Relaxed structures: Pb3Se2Te

The amount of Ga in strained Pb3Se2Te was varied, by putting it in place of one Pb atom (next to 3 Se and 3 Te) in cells of 24 and 12 atoms. In each cell the atoms and the lattice normal to the strained plane relaxed.

Pb3Se2Te (P-3m1), under -1.5% of biaxial strain in the (0001) plane ({111} on the underlying cubic axes), relaxed in AM05 (SIESTA):
{"group": "P-3m1", "cell": {"a": 4.324, "c": 11.168}, "sites": [["Pb", "1b", 0, 0, 0.5], ["Pb", "2d", "1/3", "2/3", 0.8203], ["Se", "2d", "1/3", "2/3", 0.3394], ["Te", "1a", 0, 0, 0]]}

Ga substituting for Pb (next to 3 Se and 3 Te) in Pb3Se2Te (P-3m1), under -1.5% of biaxial strain in the (0001) plane ({111} on the underlying cubic axes), 8.33% Ga, relaxed in PBEsol (VASP):
{"group": "P3m1", "cell": {"a": 8.649, "c": 10.802}, "sites": [["Ga", "1a", 0, 0, 0.8123], ["Pb", "1b", "1/3", "2/3", 0.5062], ["Pb", "1c", "2/3", "1/3", 0.1645], ["Pb", "3d", 0.1669, 0.3338, 0.1821], ["Pb", "3d", 0.3329, 0.1665, 0.5015], ["Pb", "3d", 0.5001, 0.0002, 0.8204], ["Se", "1a", 0, 0, 0.3404], ["Se", "1c", "2/3", "1/3", 0.6602], ["Se", "3d", 0.1608, 0.3215, 0.6658], ["Se", "3d", 0.5, 0, 0.341], ["Te", "1b", "1/3", "2/3", 0.0007], ["Te", "3d", 0.3198, 0.1599, 0.9943]]}

Ga substituting for Pb (next to 3 Se and 3 Te) in Pb3Se2Te (P-3m1), under -1.5% of biaxial strain in the (0001) plane ({111} on the underlying cubic axes), 8.33% Ga, relaxed in AM05 (SIESTA):
{"group": "P3m1", "cell": {"a": 8.649, "c": 11.04}, "sites": [["Ga", "1a", 0, 0, 0.811], ["Pb", "1b", "1/3", "2/3", 0.505], ["Pb", "1c", "2/3", "1/3", 0.1617], ["Pb", "3d", 0.1669, 0.3337, 0.1814], ["Pb", "3d", 0.3337, 0.1668, 0.5012], ["Pb", "3d", 0.5001, 0.0001, 0.8219], ["Se", "1a", 0, 0, 0.3405], ["Se", "1c", "2/3", "1/3", 0.6613], ["Se", "3d", 0.1609, 0.3218, 0.6665], ["Se", "3d", 0.5001, 0.0001, 0.3408], ["Te", "1b", "1/3", "2/3", 0.0013], ["Te", "3d", 0.3193, 0.1596, 0.9947]]}

Ga substituting for Pb (next to 3 Se and 3 Te) in Pb3Se2Te (P-3m1), under -1.5% of biaxial strain in the (0001) plane ({111} on the underlying cubic axes), 16.7% Ga, spin-polarized, relaxed in PBEsol (VASP):
12
Lattice="2.1622 -3.7451 0 2.1622 3.7451 0 0 0 21.2472" pbc="T T T"
Te 0 0 0.045
Pb 2.162 -1.248 2.055
Se 2.162 1.248 3.75
Pb 0 0 5.562
Se 2.162 -1.248 7.241
Ga 2.162 1.248 8.738
Te 0 0 10.334
Pb 2.162 -1.248 12.317
Se 2.162 1.248 14.085
Pb 0 0 15.825
Se 2.162 -1.248 17.577
Pb 2.162 1.248 19.332

Ga substituting for Pb (next to 3 Se and 3 Te) in Pb3Se2Te (P-3m1), under -1.5% of biaxial strain in the (0001) plane ({111} on the underlying cubic axes), 16.7% Ga, spin-polarized, relaxed in AM05 (SIESTA):
12
Lattice="2.1622 -3.7451 0 2.1622 3.7451 0 0 0 21.7427" pbc="T T T"
Te 0 0 0.038
Pb 2.162 -1.248 2.076
Se 2.162 1.248 3.809
Pb 0 0 5.67
Se 2.162 -1.248 7.392
Ga 2.162 1.248 8.964
Te 0 0 10.597
Pb 2.162 -1.248 12.613
Se 2.162 1.248 14.425
Pb 0 0 16.209
Se 2.162 -1.248 17.996
Pb 2.162 1.248 19.798
